Relaxed structures: Mg3Y

In Mg3Y, every Mg atom was replaced by Al, Ca or Zn. Each began in the structure of Mg3Y, and the atoms and the lattice relaxed within its symmetry.

Mg3Y (Pm-3m), relaxed in rev-vdW-DF2 (VASP):
{"group": "Pm-3m", "cell": {"a": 4.642}, "sites": [["Mg", "3c", 0, 0.5, 0.5], ["Y", "1a", 0, 0, 0]]}

Mg3Y (Pm-3m), relaxed in TM (VASP):
{"group": "Pm-3m", "cell": {"a": 4.623}, "sites": [["Mg", "3c", 0, 0.5, 0.5], ["Y", "1a", 0, 0, 0]]}

Mg3Y (Pm-3m), relaxed in SCAN (GPAW):
{"group": "Pm-3m", "cell": {"a": 4.66}, "sites": [["Mg", "3c", 0, 0.5, 0.5], ["Y", "1a", 0, 0, 0]]}

Mg3Y (Pm-3m), relaxed in HSE12 (our DFT code):
{"group": "Pm-3m", "cell": {"a": 4.674}, "sites": [["Mg", "3c", 0, 0.5, 0.5], ["Y", "1a", 0, 0, 0]]}

Al3Y (Pm-3m), relaxed in rev-vdW-DF2 (VASP):
{"group": "Pm-3m", "cell": {"a": 4.248}, "sites": [["Al", "3c", 0, 0.5, 0.5], ["Y", "1a", 0, 0, 0]]}

Al3Y (Pm-3m), relaxed in TM (VASP):
{"group": "Pm-3m", "cell": {"a": 4.218}, "sites": [["Al", "3c", 0, 0.5, 0.5], ["Y", "1a", 0, 0, 0]]}

Al3Y (Pm-3m), relaxed in HSE12 (our DFT code):
{"group": "Pm-3m", "cell": {"a": 4.239}, "sites": [["Al", "3c", 0, 0.5, 0.5], ["Y", "1a", 0, 0, 0]]}

Ca3Y (Pm-3m), relaxed in r2SCAN (our DFT code):
{"group": "Pm-3m", "cell": {"a": 5.442}, "sites": [["Ca", "3c", 0, 0.5, 0.5], ["Y", "1a", 0, 0, 0]]}

Ca3Y (Pm-3m), relaxed in PBEsol (our DFT code):
{"group": "Pm-3m", "cell": {"a": 5.327}, "sites": [["Ca", "3c", 0, 0.5, 0.5], ["Y", "1a", 0, 0, 0]]}

Ca3Y (Pm-3m), relaxed in rev-vdW-DF2 (VASP):
{"group": "Pm-3m", "cell": {"a": 5.334}, "sites": [["Ca", "3c", 0, 0.5, 0.5], ["Y", "1a", 0, 0, 0]]}

Ca3Y (Pm-3m), relaxed in TM (VASP):
{"group": "Pm-3m", "cell": {"a": 5.371}, "sites": [["Ca", "3c", 0, 0.5, 0.5], ["Y", "1a", 0, 0, 0]]}

Ca3Y (Pm-3m), relaxed in SCAN (GPAW):
{"group": "Pm-3m", "cell": {"a": 5.424}, "sites": [["Ca", "3c", 0, 0.5, 0.5], ["Y", "1a", 0, 0, 0]]}

Ca3Y (Pm-3m), relaxed in HSE06 (our DFT code):
{"group": "Pm-3m", "cell": {"a": 5.457}, "sites": [["Ca", "3c", 0, 0.5, 0.5], ["Y", "1a", 0, 0, 0]]}

Ca3Y (Pm-3m), relaxed in HSE12 (our DFT code):
{"group": "Pm-3m", "cell": {"a": 5.462}, "sites": [["Ca", "3c", 0, 0.5, 0.5], ["Y", "1a", 0, 0, 0]]}

Ca3Y (Pm-3m), relaxed in WC (SIESTA):
{"group": "Pm-3m", "cell": {"a": 5.292}, "sites": [["Ca", "3c", 0, 0.5, 0.5], ["Y", "1a", 0, 0, 0]]}

Zn3Y (Pm-3m), unstable to distortion according to a learned potential, relaxed in r2SCAN (our DFT code):
{"group": "Pm-3m", "cell": {"a": 4.232}, "sites": [["Y", "1a", 0, 0, 0], ["Zn", "3c", 0, 0.5, 0.5]]}

Zn3Y (Pm-3m), unstable to distortion according to a learned potential, relaxed in rev-vdW-DF2 (VASP):
{"group": "Pm-3m", "cell": {"a": 4.237}, "sites": [["Y", "1a", 0, 0, 0], ["Zn", "3c", 0, 0.5, 0.5]]}

Zn3Y (Pm-3m), unstable to distortion according to a learned potential, relaxed in TM (VASP):
{"group": "Pm-3m", "cell": {"a": 4.172}, "sites": [["Y", "1a", 0, 0, 0], ["Zn", "3c", 0, 0.5, 0.5]]}

Zn3Y (Pm-3m), unstable to distortion according to a learned potential, relaxed in SCAN (GPAW):
{"group": "Pm-3m", "cell": {"a": 4.213}, "sites": [["Y", "1a", 0, 0, 0], ["Zn", "3c", 0, 0.5, 0.5]]}

Zn3Y (Pm-3m), unstable to distortion according to a learned potential, relaxed in HSE06 (our DFT code):
{"group": "Pm-3m", "cell": {"a": 4.286}, "sites": [["Y", "1a", 0, 0, 0], ["Zn", "3c", 0, 0.5, 0.5]]}

Zn3Y (Pm-3m), unstable to distortion according to a learned potential, relaxed in HSE12 (our DFT code):
{"group": "Pm-3m", "cell": {"a": 4.288}, "sites": [["Y", "1a", 0, 0, 0], ["Zn", "3c", 0, 0.5, 0.5]]}

Zn3Y (Pm-3m), unstable to distortion according to a learned potential, relaxed in WC (SIESTA):
{"group": "Pm-3m", "cell": {"a": 4.167}, "sites": [["Y", "1a", 0, 0, 0], ["Zn", "3c", 0, 0.5, 0.5]]}

Al3Y (Pm-3m), held on the lattice of Mg3Y, relaxed in r2SCAN (our DFT code):
{"group": "Pm-3m", "cell": {"a": 4.667}, "sites": [["Al", "3c", 0, 0.5, 0.5], ["Y", "1a", 0, 0, 0]]}

Al3Y (Pm-3m), held on the lattice of Mg3Y, relaxed in PBEsol (our DFT code):
{"group": "Pm-3m", "cell": {"a": 4.628}, "sites": [["Al", "3c", 0, 0.5, 0.5], ["Y", "1a", 0, 0, 0]]}

Al3Y (Pm-3m), held on the lattice of Mg3Y, relaxed in rev-vdW-DF2 (VASP):
{"group": "Pm-3m", "cell": {"a": 4.642}, "sites": [["Al", "3c", 0, 0.5, 0.5], ["Y", "1a", 0, 0, 0]]}

Al3Y (Pm-3m), held on the lattice of Mg3Y, relaxed in TM (VASP):
{"group": "Pm-3m", "cell": {"a": 4.622}, "sites": [["Al", "3c", 0, 0.5, 0.5], ["Y", "1a", 0, 0, 0]]}

Al3Y (Pm-3m), held on the lattice of Mg3Y, relaxed in SCAN (GPAW):
{"group": "Pm-3m", "cell": {"a": 4.66}, "sites": [["Al", "3c", 0, 0.5, 0.5], ["Y", "1a", 0, 0, 0]]}

Al3Y (Pm-3m), held on the lattice of Mg3Y, relaxed in HSE06 (our DFT code):
{"group": "Pm-3m", "cell": {"a": 4.675}, "sites": [["Al", "3c", 0, 0.5, 0.5], ["Y", "1a", 0, 0, 0]]}

Al3Y (Pm-3m), held on the lattice of Mg3Y, relaxed in HSE12 (our DFT code):
{"group": "Pm-3m", "cell": {"a": 4.674}, "sites": [["Al", "3c", 0, 0.5, 0.5], ["Y", "1a", 0, 0, 0]]}

Al3Y (Pm-3m), held on the lattice of Mg3Y, relaxed in WC (SIESTA):
{"group": "Pm-3m", "cell": {"a": 4.63}, "sites": [["Al", "3c", 0, 0.5, 0.5], ["Y", "1a", 0, 0, 0]]}
